Relaxed structures: Ba2Rh3IrSn4

In Ba2Rh3IrSn4, one Sn atom in 16 (site 2 of 3) was replaced by Cd or Sb. All runs used one cell of 40 atoms, in which the atoms and the lattice relaxed.

Ba2Rh3IrSn4 (P-4m2), relaxed in HSE06:
{"group": "P-4m2", "cell": {"a": 4.587, "c": 10.946}, "sites": [["Ba", "2g", 0, 0.5, 0.7536], ["Ir", "1b", 0.5, 0.5, 0], ["Rh", "1a", 0, 0, 0], ["Rh", "2g", 0, 0.5, 0.3731], ["Sn", "1c", 0.5, 0.5, 0.5], ["Sn", "1d", 0, 0, 0.5], ["Sn", "2g", 0, 0.5, 0.1224]]}

Cd substituting for Sn (site 2 of 3) in Ba2Rh3IrSn4 (P-4m2), 1 in 16, relaxed in r2SCAN:
{"group": "I-4m2", "cell": {"a": 9.196, "c": 22.029}, "sites": [["Ba", "8i", 0, 0.2492, 0.1276], ["Ba", "8i", 0, 0.2511, 0.6267], ["Cd", "2a", 0, 0, 0], ["Ir", "8h", 0.2497, 0.2503, 0.25], ["Rh", "2c", 0, 0.5, 0.25], ["Rh", "2d", 0, 0.5, 0.75], ["Rh", "4e", 0, 0, 0.2504], ["Rh", "8i", 0, 0.2493, 0.4369], ["Rh", "8i", 0, 0.2576, 0.9353], ["Sn", "2b", 0, 0, 0.5], ["Sn", "4f", 0, 0.5, 0.0018], ["Sn", "8g", 0.247, 0.247, 0], ["Sn", "8i", 0, 0.2497, 0.8109], ["Sn", "8i", 0, 0.2502, 0.3115]]}

Cd substituting for Sn (site 2 of 3) in Ba2Rh3IrSn4 (P-4m2), 1 in 16, relaxed in PBEsol:
{"group": "I-4m2", "cell": {"a": 9.104, "c": 21.851}, "sites": [["Ba", "8i", 0, 0.2488, 0.1277], ["Ba", "8i", 0, 0.2512, 0.6268], ["Cd", "2a", 0, 0, 0], ["Ir", "8h", 0.2496, 0.2504, 0.25], ["Rh", "2c", 0, 0.5, 0.25], ["Rh", "2d", 0, 0.5, 0.75], ["Rh", "4e", 0, 0, 0.2505], ["Rh", "8i", 0, 0.2492, 0.4365], ["Rh", "8i", 0, 0.257, 0.9348], ["Sn", "2b", 0, 0, 0.5], ["Sn", "4f", 0, 0.5, 0.0017], ["Sn", "8g", 0.2469, 0.2469, 0], ["Sn", "8i", 0, 0.2496, 0.8117], ["Sn", "8i", 0, 0.2503, 0.3126]]}

Cd substituting for Sn (site 2 of 3) in Ba2Rh3IrSn4 (P-4m2), 1 in 16, relaxed in HSE06:
{"group": "I-4m2", "cell": {"a": 9.155, "c": 21.989}, "sites": [["Ba", "8i", 0, 0.2494, 0.1275], ["Ba", "8i", 0, 0.2513, 0.6263], ["Cd", "2a", 0, 0, 0], ["Ir", "8h", 0.2498, 0.2502, 0.25], ["Rh", "2c", 0, 0.5, 0.25], ["Rh", "2d", 0, 0.5, 0.75], ["Rh", "4e", 0, 0, 0.2503], ["Rh", "8i", 0, 0.2489, 0.4365], ["Rh", "8i", 0, 0.2585, 0.9351], ["Sn", "2b", 0, 0, 0.5], ["Sn", "4f", 0, 0.5, 0.0023], ["Sn", "8g", 0.2472, 0.2472, 0], ["Sn", "8i", 0, 0.2499, 0.8108], ["Sn", "8i", 0, 0.25, 0.3113]]}

Sb substituting for Sn (site 2 of 3) in Ba2Rh3IrSn4 (P-4m2), 1 in 16, relaxed in r2SCAN:
{"group": "I-4m2", "cell": {"a": 9.229, "c": 21.886}, "sites": [["Ba", "8i", 0, 0.2496, 0.1267], ["Ba", "8i", 0, 0.2499, 0.6274], ["Ir", "8h", 0.2498, 0.2502, 0.75], ["Rh", "2c", 0, 0.5, 0.25], ["Rh", "2d", 0, 0.5, 0.75], ["Rh", "4e", 0, 0, 0.2496], ["Rh", "8i", 0, 0.2474, 0.9374], ["Rh", "8i", 0, 0.2509, 0.4367], ["Sb", "2a", 0, 0, 0], ["Sn", "2b", 0, 0, 0.5], ["Sn", "4f", 0, 0.5, 0.5016], ["Sn", "8g", 0.2486, 0.2486, 0.5], ["Sn", "8i", 0, 0.2499, 0.311], ["Sn", "8i", 0, 0.2508, 0.8116]]}

Sb substituting for Sn (site 2 of 3) in Ba2Rh3IrSn4 (P-4m2), 1 in 16, relaxed in PBEsol:
{"group": "I-4m2", "cell": {"a": 9.138, "c": 21.71}, "sites": [["Ba", "8i", 0, 0.2497, 0.1268], ["Ba", "8i", 0, 0.2499, 0.6274], ["Ir", "8h", 0.2498, 0.2502, 0.75], ["Rh", "2c", 0, 0.5, 0.25], ["Rh", "2d", 0, 0.5, 0.75], ["Rh", "4e", 0, 0, 0.2496], ["Rh", "8i", 0, 0.247, 0.9369], ["Rh", "8i", 0, 0.2512, 0.4363], ["Sb", "2a", 0, 0, 0], ["Sn", "2b", 0, 0, 0.5], ["Sn", "4f", 0, 0.5, 0.5017], ["Sn", "8g", 0.2487, 0.2487, 0.5], ["Sn", "8i", 0, 0.2499, 0.3121], ["Sn", "8i", 0, 0.2508, 0.8126]]}

Sb substituting for Sn (site 2 of 3) in Ba2Rh3IrSn4 (P-4m2), 1 in 16, relaxed in HSE06:
{"group": "I-4m2", "cell": {"a": 9.199, "c": 21.738}, "sites": [["Ba", "8i", 0, 0.2492, 0.1263], ["Ba", "8i", 0, 0.2499, 0.6269], ["Ir", "8h", 0.2498, 0.2502, 0.75], ["Rh", "2c", 0, 0.5, 0.25], ["Rh", "2d", 0, 0.5, 0.75], ["Rh", "4e", 0, 0, 0.2496], ["Rh", "8i", 0, 0.247, 0.9372], ["Rh", "8i", 0, 0.2514, 0.4369], ["Sb", "2a", 0, 0, 0], ["Sn", "2b", 0, 0, 0.5], ["Sn", "4f", 0, 0.5, 0.5023], ["Sn", "8g", 0.2491, 0.2491, 0.5], ["Sn", "8i", 0, 0.2499, 0.3112], ["Sn", "8i", 0, 0.251, 0.8117]]}
